Relaxed structures: Cd4HgTe5

Films of Cd4HgTe5 with (100) faces were cut to different thicknesses. Each has the bulk's composition, and bare surfaces. Indices refer to the conventional cell of the ordered crystal (Imm2). On the cubic axes of the simpler crystal in which Cd and Hg aren't told apart, (100) is of the type {110}. The in-plane lattice was held at the bulk's, and all atoms relaxed.

The (100) surface of Cd4HgTe5 (Imm2), 4.6 Å film, relaxed in PBEsol (Quantum ESPRESSO):
20
Lattice="6.5005 0 0 0 23.0034 0 0 0 15.2999" pbc="T T F"
Te 1.86 2.294 6.242
Te 1.858 6.9 6.237
Te 1.873 11.502 6.206
Te 1.858 16.104 6.237
Te 1.86 20.709 6.242
Hg 3.035 0 7.311
Cd 3.002 4.598 7.303
Cd 3.014 9.204 7.284
Cd 3.014 13.799 7.284
Cd 3.002 18.406 7.303
Cd 6.264 2.298 8.016
Cd 6.253 6.904 7.997
Hg 6.285 11.502 7.989
Cd 6.253 16.099 7.997
Cd 6.264 20.706 8.016
Te 5.124 0 9.094
Te 5.109 4.602 9.063
Te 5.11 9.207 9.057
Te 5.11 13.796 9.057
Te 5.109 18.401 9.063

The (100) surface of Cd4HgTe5 (Imm2), 6.9 Å film, relaxed in PBEsol (Quantum ESPRESSO):
30
Lattice="6.5005 0 0 0 23.0034 0 0 0 17.5997" pbc="T T F"
Te 1.609 2.313 6.313
Te 1.612 6.914 6.313
Te 1.645 11.502 6.27
Te 1.612 16.089 6.313
Te 1.609 20.69 6.313
Hg 2.952 0 7.029
Cd 2.971 4.612 7.018
Cd 3.006 9.197 7.007
Cd 3.006 13.806 7.007
Cd 2.971 18.391 7.018
Te 5.112 0 8.8
Cd 0.283 2.311 8.8
Te 5.102 4.617 8.8
Cd 0.283 6.926 8.8
Te 5.122 9.24 8.8
Hg 0.452 11.502 8.8
Te 5.122 13.763 8.8
Cd 0.283 16.077 8.8
Te 5.102 18.386 8.8
Cd 0.283 20.692 8.8
Hg 2.952 0 10.57
Cd 2.971 4.612 10.582
Cd 3.006 9.197 10.593
Cd 3.006 13.806 10.593
Cd 2.971 18.391 10.582
Te 1.609 2.313 11.286
Te 1.612 6.914 11.287
Te 1.645 11.502 11.33
Te 1.612 16.089 11.287
Te 1.609 20.69 11.286

The (100) surface of Cd4HgTe5 (Imm2), 9.2 Å film, relaxed in PBEsol (Quantum ESPRESSO):
40
Lattice="6.5005 0 0 0 23.0034 0 0 0 19.8996" pbc="T T F"
Te 1.654 2.308 6.237
Te 1.677 11.502 6.231
Te 1.654 20.695 6.237
Te 1.64 6.907 6.258
Te 1.64 16.096 6.258
Hg 2.92 0 7.123
Cd 2.912 4.607 7.14
Cd 2.923 9.195 7.148
Cd 2.923 13.808 7.148
Cd 2.912 18.396 7.14
Cd 0.151 2.292 8.582
Cd 0.152 6.905 8.612
Hg 0.161 11.502 8.56
Cd 0.152 16.098 8.612
Cd 0.151 20.711 8.582
Te 5.027 0 8.922
Te 5.029 4.599 8.919
Te 5.023 9.203 8.943
Te 5.023 13.801 8.943
Te 5.029 18.405 8.919
Te 1.773 2.299 10.956
Te 1.778 6.903 10.98
Te 1.777 11.502 10.978
Te 1.778 16.1 10.98
Te 1.773 20.704 10.956
Hg 3.412 0 11.34
Cd 3.402 4.596 11.287
Cd 3.402 9.21 11.318
Cd 3.402 13.794 11.318
Cd 3.402 18.407 11.287
Cd 6.173 2.307 12.751
Cd 6.162 6.894 12.76
Hg 6.171 11.502 12.777
Cd 6.162 16.109 12.76
Cd 6.173 20.697 12.751
Te 4.89 4.594 13.641
Te 4.89 18.409 13.641
Te 4.927 0 13.669
Te 4.905 9.193 13.662
Te 4.905 13.81 13.662
